Relaxed structures: Ge3SSeTe

Films of Ge3SSeTe with (010) faces were cut to different thicknesses. Each has the bulk's composition, and bare surfaces. Indices refer to the conventional cell of the ordered crystal (Cm). The in-plane lattice was held at the bulk's, and all atoms relaxed.

Ge3SSeTe (Cm), relaxed in PBE (GPAW):
{"group": "Cm", "cell": {"a": 17.637, "b": 4.006, "c": 4.26, "beta": 98.96}, "sites": [["Ge", "2a", 0.1554, 0.5, 0.6824], ["Ge", "2a", 0.3367, 0, 0.291], ["Ge", "2a", 0.497, 0.5, 0.9633], ["S", "2a", 0.0124, 0.5, 0.6042], ["Se", "2a", 0.3443, 0.5, 0.8808], ["Te", "2a", 0.1753, 0, 0.2253]]}

The (010) surface of Ge3SSeTe (Cm), 4.0 Å film, relaxed in PBE (GPAW):
12
Lattice="17.4879 -0.0118 0 -0.3646 4.2439 0 0 0 15.0044" pbc="T T F"
Te 5.412 2.193 6.126
Ge 8.747 2.144 6.512
Ge 2.637 2.185 6.522
Se 11.28 2.251 6.89
Ge 14.599 2.189 7.077
S 17.026 2.263 7.162
S 8.464 0.147 7.842
Ge 6.037 0.073 7.928
Se 2.718 0.135 8.115
Ge 0.185 0.028 8.492
Ge 11.563 0.057 8.482
Te 14.339 0.065 8.878

The (010) surface of Ge3SSeTe (Cm), 6.0 Å film, relaxed in PBE (GPAW):
18
Lattice="17.4879 -0.0118 0 -0.3646 4.2439 0 0 0 17.0087" pbc="T T F"
Te 5.345 1.973 6.413
Ge 14.787 2.55 6.539
Se 11.119 2.355 6.62
Ge 2.806 1.763 6.746
S 17.001 2.718 6.667
Ge 8.775 2.132 6.856
Ge 11.364 0.103 8.504
Ge 17.41 0.06 8.504
Te 14.463 0.33 8.504
Se 2.556 3.896 8.504
Ge 5.281 4.092 8.504
S 8.366 4.218 8.504
Ge 8.775 2.132 10.153
Ge 2.806 1.763 10.263
S 17.001 2.718 10.341
Se 11.119 2.355 10.388
Ge 14.787 2.55 10.469
Te 5.345 1.973 10.595

The (010) surface of Ge3SSeTe (Cm), 8.0 Å film, relaxed in PBE (GPAW):
24
Lattice="17.4879 -0.0118 0 -0.3646 4.2439 0 0 0 19.0131" pbc="T T F"
Te 5.433 2.243 6.176
Ge 2.719 2.082 6.633
Se 11.227 2.212 6.699
Ge 14.662 2.248 6.685
Ge 8.704 2.215 6.838
S 17.035 2.311 6.782
Ge 5.914 0.115 8.052
Ge 11.56 0.12 8.336
S 8.462 0.285 8.299
Ge -0.271 4.066 8.337
Se 2.434 4.197 8.26
Te 14.397 0.127 8.518
Te 5.471 2.255 10.495
Ge 8.655 1.938 10.676
Ge 2.634 2.248 10.677
S 17.024 2.401 10.714
Se 11.36 2.069 10.754
Ge 14.476 2.231 10.961
Ge 0.143 0.099 12.175
S 8.474 0.195 12.231
Se 2.665 0.095 12.314
Ge 6.1 0.132 12.328
Ge 11.281 4.198 12.38
Te 14.36 0.115 12.837

The (010) surface of Ge3SSeTe (Cm), 10.0 Å film, relaxed in PBE (GPAW):
30
Lattice="17.4879 -0.0118 0 -0.3646 4.2439 0 0 0 21.0174" pbc="T T F"
Te 5.372 2.106 6.302
Ge 14.766 2.465 6.521
Se 11.137 2.322 6.648
Ge 2.768 1.906 6.741
S 17.038 2.601 6.753
Ge 8.724 2.144 6.917
Ge 5.43 4.229 8.279
Ge 11.432 0.021 8.418
Te 14.422 0.274 8.4
S 8.625 0.133 8.479
Se 2.523 4.107 8.466
Ge -0.36 4.235 8.483
Ge 2.884 1.724 10.509
Ge 8.743 1.774 10.509
Te 5.486 2.102 10.509
Se 11.16 2.334 10.509
Ge 14.586 2.48 10.509
S 16.914 2.655 10.509
S 8.625 0.133 12.539
Ge -0.36 4.235 12.535
Ge 11.432 0.021 12.599
Te 14.422 0.274 12.617
Se 2.523 4.107 12.551
Ge 5.43 4.229 12.739
Ge 8.724 2.144 14.101
Ge 2.768 1.906 14.276
S 17.038 2.601 14.264
Se 11.137 2.322 14.369
Ge 14.766 2.465 14.496
Te 5.372 2.106 14.716
